Relaxed structures: MgCrCl6

In MgCrCl6, every Cr atom was replaced by V, Sn or W. Each began in the structure of MgCrCl6, and the atoms and the lattice relaxed within its symmetry.

MgCrCl6 (R-3), spin-polarized, relaxed in HSEsol:
{"group": "R-3", "cell": {"a": 5.998, "c": 16.083}, "sites": [["Cl", "18f", 0.0016, 0.3117, 0.4198], ["Cr", "3b", 0, 0, 0.5], ["Mg", "3a", 0, 0, 0]]}

MgCrCl6 (R-3), spin-polarized, relaxed in HSE06:
{"group": "R-3", "cell": {"a": 6.103, "c": 16.117}, "sites": [["Cl", "18f", 0.0038, 0.318, 0.4189], ["Cr", "3b", 0, 0, 0.5], ["Mg", "3a", 0, 0, 0]]}

MgVCl6 (R-3), spin-polarized, relaxed in PBEsol:
{"group": "R-3", "cell": {"a": 6.018, "c": 16.271}, "sites": [["Cl", "18f", 0.0003, 0.3138, 0.4196], ["Mg", "3a", 0, 0, 0], ["V", "3b", 0, 0, 0.5]]}

MgVCl6 (R-3), spin-polarized, relaxed in r2SCAN:
{"group": "R-3", "cell": {"a": 6.073, "c": 16.48}, "sites": [["Cl", "18f", 0.0038, 0.3153, 0.5803], ["Mg", "3a", 0, 0, 0], ["V", "3b", 0, 0, 0.5]]}

MgSnCl6 (R-3), relaxed in PBEsol:
{"group": "R-3", "cell": {"a": 6.194, "c": 16.876}, "sites": [["Cl", "18f", 0.001, 0.6744, 0.5831], ["Mg", "3a", 0, 0, 0], ["Sn", "3b", 0, 0, 0.5]]}

MgWCl6 (R-3), relaxed in r2SCAN:
{"group": "R-3", "cell": {"a": 6.129, "c": 16.689}, "sites": [["Cl", "18f", 0.0033, 0.3185, 0.5812], ["Mg", "3a", 0, 0, 0], ["W", "3b", 0, 0, 0.5]]}

MgWCl6 (R-3), relaxed in HSEsol:
{"group": "R-3", "cell": {"a": 6.062, "c": 16.509}, "sites": [["Cl", "18f", 0.0002, 0.3172, 0.4187], ["Mg", "3a", 0, 0, 0], ["W", "3b", 0, 0, 0.5]]}

MgVCl6 (R-3), held on the lattice of MgCrCl6, spin-polarized, relaxed in PBEsol:
{"group": "R-3", "cell": {"a": 5.975, "c": 16.089}, "sites": [["Cl", "18f", 0.0047, 0.3181, 0.4193], ["Mg", "3a", 0, 0, 0], ["V", "3b", 0, 0, 0.5]]}

MgVCl6 (R-3), held on the lattice of MgCrCl6, spin-polarized, relaxed in r2SCAN:
{"group": "R-3", "cell": {"a": 6.048, "c": 16.243}, "sites": [["Cl", "18f", 0.0003, 0.315, 0.5808], ["Mg", "3a", 0, 0, 0], ["V", "3b", 0, 0, 0.5]]}
